Relaxed structures: InGaP2

In InGaP2, one In atom in 8 (site 1 of 2) was replaced by Mg, Si or Pb. All runs used one cell of 32 atoms, in which the atoms and the lattice relaxed.

InGaP2 (P3m1), relaxed in PBEsol (VASP):
{"group": "P3m1", "cell": {"a": 7.988, "c": 6.551}, "sites": [["Ga", "1a", 0, 0, 0.5005], ["Ga", "3d", 0.3289, 0.1645, 0], ["In", "1b", "1/3", "2/3", 0.001], ["In", "3d", 0.5036, 0.0071, 0.4988], ["P", "1a", 0, 0, 0.1328], ["P", "1b", "1/3", "2/3", 0.6175], ["P", "3d", 0.3154, 0.1577, 0.6382], ["P", "3d", 0.5086, 0.0172, 0.1124]]}

InGaP2 (P3m1), relaxed in r2SCAN (GPAW):
{"group": "P3m1", "cell": {"a": 8.031, "c": 6.592}, "sites": [["Ga", "1a", 0, 0, 0.5013], ["Ga", "3d", 0.1647, 0.3294, 0.9999], ["In", "1c", "2/3", "1/3", 0.9999], ["In", "3d", 0.0064, 0.5032, 0.4988], ["P", "1a", 0, 0, 0.1328], ["P", "1c", "2/3", "1/3", 0.6176], ["P", "3d", 0.0159, 0.508, 0.1132], ["P", "3d", 0.1584, 0.3168, 0.6376]]}

Mg substituting for In (site 1 of 2) in InGaP2 (P3m1), 1 in 8, relaxed in PBEsol (VASP):
32
Lattice="7.9333 -0.0344 -0.0017 -3.9964 6.922 0 -0.0027 -0.0015 13.1464" pbc="T T T"
Ga -0.017 2.349 0.019
In 3.954 2.283 0.042
Ga -1.971 5.733 0.019
Ga 1.934 5.731 0.023
P 0.045 2.435 2.36
P -1.865 5.744 2.36
P 1.873 5.696 2.388
P 3.913 2.259 2.53
Mg 1.894 1.093 3.343
In 6.006 1.141 3.273
Ga -0.037 4.593 3.262
In 3.991 4.631 3.273
P -0.033 4.596 5.685
P 1.852 1.069 5.824
P 6.042 1.07 5.813
P 3.947 4.697 5.813
Ga 1.93 5.729 6.541
Ga 0.005 2.329 6.582
In 3.934 2.272 6.552
Ga -1.977 5.762 6.582
P 1.854 5.685 8.922
P -0.013 2.431 8.953
P -1.897 5.695 8.953
P 3.966 2.289 9.068
In 1.926 1.112 9.877
In 5.979 1.087 9.882
Ga -0.021 4.602 9.868
In 3.931 4.634 9.882
P -0.019 4.604 12.265
P 1.86 1.074 12.4
P 6.033 1.06 12.407
P 3.934 4.695 12.407

Si substituting for In (site 1 of 2) in InGaP2 (P3m1), 1 in 8, relaxed in PBEsol (VASP):
32
Lattice="7.9497 -0.0445 -0.0008 -4.0133 6.9513 0 -0.0012 -0.0007 12.9188" pbc="T T T"
In 3.942 2.276 0.028
Ga 0.019 2.335 0.053
Ga -1.982 5.8 0.053
P 1.842 5.697 2.308
P 0.115 2.364 2.451
P -1.909 5.869 2.451
P 3.811 2.2 2.57
Si 1.908 1.101 3.189
In 5.986 1.058 3.242
Ga -0.027 4.619 3.233
In 3.909 4.655 3.242
P 1.864 1.076 5.497
P -0.02 4.623 5.605
P 6.047 1.038 5.747
P 3.922 4.718 5.747
Ga -0.005 2.346 6.366
In 3.945 2.277 6.389
Ga -1.984 5.774 6.366
Ga 1.92 5.743 6.496
P 0.022 2.442 8.746
P -1.888 5.75 8.746
P 3.968 2.291 8.903
P 1.873 5.715 8.855
In 1.938 1.119 9.691
In 6.014 1.13 9.695
Ga -0.03 4.617 9.677
In 3.986 4.644 9.695
P -0.048 4.607 12.1
P 1.864 1.076 12.205
P 6.058 1.085 12.235
P 3.969 4.704 12.235
Ga 1.933 5.75 12.875

Pb substituting for In (site 1 of 2) in InGaP2 (P3m1), 1 in 8, relaxed in PBEsol (VASP):
32
Lattice="8.0142 -0.0237 0.0163 -4.0277 6.9761 0 0.0267 0.0154 13.0987" pbc="T T T"
P -0.204 2.634 2.314
P -1.849 5.483 2.314
P 1.964 5.784 2.376
P 3.878 2.239 2.53
Pb 1.698 0.98 3.198
In 5.98 1.158 3.312
In 3.993 4.6 3.312
Ga 0.109 4.714 3.343
P 0.033 4.67 5.728
P 6.151 1.108 5.838
P 4.035 4.773 5.838
P 1.945 1.123 5.863
In 4.053 2.34 6.567
Ga 0.039 2.369 6.564
Ga -1.956 5.826 6.564
Ga 2.009 5.811 6.568
P 0.034 2.472 8.938
P -1.87 5.77 8.938
P 1.939 5.77 8.935
P 4.024 2.323 9.083
In 6.077 1.146 9.844
Ga 0.039 4.673 9.8
In 4.031 4.69 9.844
In 1.976 1.141 9.862
P 0.043 4.675 12.201
P 1.901 1.098 12.408
P 6.125 1.107 12.379
P 4.021 4.751 12.379
In 4.015 2.318 13.106
Ga -0.003 2.408 13.052
Ga -1.944 5.77 13.052
Ga 2.006 5.809 13.086

Pb substituting for In (site 1 of 2) in InGaP2 (P3m1), 1 in 8, relaxed in r2SCAN (GPAW):
32
Lattice="8.0501 -0.0274 0.0191 -4.0487 7.0126 0 0.0312 0.018 13.2162" pbc="T T T"
In 4 2.309 0.012
P -0.174 2.6 2.333
P -1.884 5.561 2.333
P 1.957 5.805 2.406
P 3.927 2.267 2.543
Pb 1.759 1.016 3.276
In 6.016 1.155 3.336
In 4.008 4.633 3.336
Ga 0.069 4.715 3.339
P 0.027 4.69 5.758
P 6.174 1.116 5.878
P 4.053 4.789 5.878
P 1.97 1.138 5.955
Ga 0.036 2.383 6.63
In 4.083 2.357 6.648
Ga 2.016 5.839 6.62
Ga -1.967 5.852 6.63
P 0.033 2.476 9.022
P -1.888 5.803 9.022
P 1.951 5.801 9.01
P 4.054 2.341 9.171
In 6.104 1.146 9.94
In 1.997 1.153 9.942
Ga 0.037 4.696 9.893
In 4.045 4.713 9.94
P 0.039 4.697 12.313
P 1.918 1.107 12.498
P 6.144 1.11 12.484
P 4.033 4.766 12.484
Ga -0.004 2.411 13.175
Ga -1.962 5.804 13.175
Ga 2.013 5.838 13.218
